Relaxed structures: Nb2TiPdSi4

In Nb2TiPdSi4, every Ti atom was replaced by Zr or Ta. Each began in the structure of Nb2TiPdSi4, and the atoms and the lattice relaxed within its symmetry.

Nb2TiPdSi4 (Pm), relaxed in PBEsol (GPAW):
{"group": "Pm", "cell": {"a": 5.165, "b": 3.606, "c": 6.452, "beta": 98.93}, "sites": [["Nb", "1a", 0.631, 0, 0.3487], ["Nb", "1b", 0.1423, 0.5, 0.1511], ["Pd", "1a", 0.8046, 0, 0.8516], ["Si", "1a", 0.1507, 0, 0.4399], ["Si", "1a", 0.3014, 0, 0.9061], ["Si", "1b", 0.6255, 0.5, 0.0547], ["Si", "1b", 0.9218, 0.5, 0.6023], ["Ti", "1b", 0.4226, 0.5, 0.6454]]}

Nb2TiPdSi4 (Pm), relaxed in rev-vdW-DF2 (VASP):
{"group": "Pm", "cell": {"a": 5.182, "b": 3.619, "c": 6.553, "beta": 98.62}, "sites": [["Nb", "1a", 0.6297, 0, 0.3481], ["Nb", "1b", 0.1423, 0.5, 0.1526], ["Pd", "1a", 0.8073, 0, 0.8499], ["Si", "1a", 0.1499, 0, 0.4396], ["Si", "1a", 0.3048, 0, 0.9094], ["Si", "1b", 0.6277, 0.5, 0.0546], ["Si", "1b", 0.9185, 0.5, 0.5988], ["Ti", "1b", 0.4198, 0.5, 0.6471]]}

Nb2TiPdSi4 (Pm), relaxed in MS2 (GPAW):
{"group": "Pm", "cell": {"a": 5.169, "b": 3.601, "c": 6.531, "beta": 98.71}, "sites": [["Nb", "1a", 0.6285, 0, 0.3469], ["Nb", "1b", 0.1415, 0.5, 0.1518], ["Pd", "1a", 0.8085, 0, 0.8535], ["Si", "1a", 0.1481, 0, 0.4398], ["Si", "1a", 0.3045, 0, 0.9088], ["Si", "1b", 0.6257, 0.5, 0.0539], ["Si", "1b", 0.9205, 0.5, 0.5996], ["Ti", "1b", 0.4227, 0.5, 0.6456]]}

Nb2ZrPdSi4 (Pm), relaxed in PBEsol (GPAW):
{"group": "Pm", "cell": {"a": 4.973, "b": 3.678, "c": 6.885, "beta": 91.88}, "sites": [["Nb", "1a", 0.6268, 0, 0.6961], ["Nb", "1b", 0.1366, 0.5, 0.8171], ["Pd", "1a", 0.8742, 0, 0.1423], ["Si", "1a", 0.137, 0, 0.556], ["Si", "1a", 0.3551, 0, 0.0423], ["Si", "1b", 0.6593, 0.5, 0.9629], ["Si", "1b", 0.8525, 0.5, 0.4556], ["Zr", "1b", 0.3586, 0.5, 0.3277]]}

Nb2ZrPdSi4 (Pm), relaxed in rev-vdW-DF2 (VASP):
{"group": "Pm", "cell": {"a": 5.002, "b": 3.682, "c": 7.02, "beta": 91.31}, "sites": [["Nb", "1a", 0.6264, 0, 0.6968], ["Nb", "1b", 0.1368, 0.5, 0.8187], ["Pd", "1a", 0.872, 0, 0.1335], ["Si", "1a", 0.1383, 0, 0.5582], ["Si", "1a", 0.3532, 0, 0.0449], ["Si", "1b", 0.6565, 0.5, 0.9612], ["Si", "1b", 0.8549, 0.5, 0.4571], ["Zr", "1b", 0.3619, 0.5, 0.3296]]}

Nb2ZrPdSi4 (Pm), relaxed in MS2 (GPAW):
{"group": "Pm", "cell": {"a": 4.987, "b": 3.669, "c": 6.99, "beta": 91.36}, "sites": [["Nb", "1a", 0.6237, 0, 0.6972], ["Nb", "1b", 0.1356, 0.5, 0.8201], ["Pd", "1a", 0.8758, 0, 0.1326], ["Si", "1a", 0.1352, 0, 0.5583], ["Si", "1a", 0.3554, 0, 0.0435], ["Si", "1b", 0.6551, 0.5, 0.9617], ["Si", "1b", 0.857, 0.5, 0.4579], ["Zr", "1b", 0.3622, 0.5, 0.3287]]}

Nb2TaPdSi4 (Pm), relaxed in rev-vdW-DF2 (VASP):
{"group": "Pm", "cell": {"a": 5.366, "b": 3.595, "c": 6.514, "beta": 100.87}, "sites": [["Nb", "1a", 0.6293, 0, 0.3565], ["Nb", "1b", 0.1581, 0.5, 0.1429], ["Pd", "1a", 0.8034, 0, 0.8539], ["Si", "1a", 0.1351, 0, 0.4277], ["Si", "1a", 0.2991, 0, 0.9035], ["Si", "1b", 0.6358, 0.5, 0.0582], ["Si", "1b", 0.9234, 0.5, 0.6136], ["Ta", "1b", 0.4158, 0.5, 0.6437]]}

Nb2TaPdSi4 (Pm), relaxed in MS2 (GPAW):
{"group": "Pm", "cell": {"a": 5.34, "b": 3.587, "c": 6.461, "beta": 100.78}, "sites": [["Nb", "1a", 0.6294, 0, 0.3553], ["Nb", "1b", 0.1567, 0.5, 0.1416], ["Pd", "1a", 0.8026, 0, 0.8564], ["Si", "1a", 0.1356, 0, 0.4291], ["Si", "1a", 0.2981, 0, 0.9017], ["Si", "1b", 0.634, 0.5, 0.0571], ["Si", "1b", 0.9255, 0.5, 0.6159], ["Ta", "1b", 0.4181, 0.5, 0.6429]]}

Nb2ZrPdSi4 (Pm), held on the lattice of Nb2TiPdSi4, relaxed in PBEsol (GPAW):
{"group": "Pm", "cell": {"a": 5.165, "b": 3.607, "c": 6.45, "beta": 98.92}, "sites": [["Nb", "1a", 0.6184, 0, 0.342], ["Nb", "1b", 0.143, 0.5, 0.1505], ["Pd", "1a", 0.825, 0, 0.8489], ["Si", "1a", 0.131, 0, 0.4282], ["Si", "1a", 0.3225, 0, 0.9314], ["Si", "1b", 0.6383, 0.5, 0.0599], ["Si", "1b", 0.9066, 0.5, 0.5888], ["Zr", "1b", 0.4151, 0.5, 0.6503]]}

Nb2ZrPdSi4 (Pm), held on the lattice of Nb2TiPdSi4, relaxed in rev-vdW-DF2 (VASP):
{"group": "Pm", "cell": {"a": 5.182, "b": 3.619, "c": 6.553, "beta": 98.63}, "sites": [["Nb", "1a", 0.6171, 0, 0.3413], ["Nb", "1b", 0.1422, 0.5, 0.1528], ["Pd", "1a", 0.83, 0, 0.8453], ["Si", "1a", 0.1303, 0, 0.4282], ["Si", "1a", 0.3258, 0, 0.935], ["Si", "1b", 0.6402, 0.5, 0.0591], ["Si", "1b", 0.9028, 0.5, 0.5851], ["Zr", "1b", 0.4117, 0.5, 0.6532]]}

Nb2ZrPdSi4 (Pm), held on the lattice of Nb2TiPdSi4, relaxed in MS2 (GPAW):
{"group": "Pm", "cell": {"a": 5.169, "b": 3.601, "c": 6.529, "beta": 98.7}, "sites": [["Nb", "1a", 0.616, 0, 0.3398], ["Nb", "1b", 0.1423, 0.5, 0.1517], ["Pd", "1a", 0.8297, 0, 0.8504], ["Si", "1a", 0.1293, 0, 0.4293], ["Si", "1a", 0.3254, 0, 0.934], ["Si", "1b", 0.6386, 0.5, 0.0582], ["Si", "1b", 0.9045, 0.5, 0.585], ["Zr", "1b", 0.4143, 0.5, 0.6516]]}
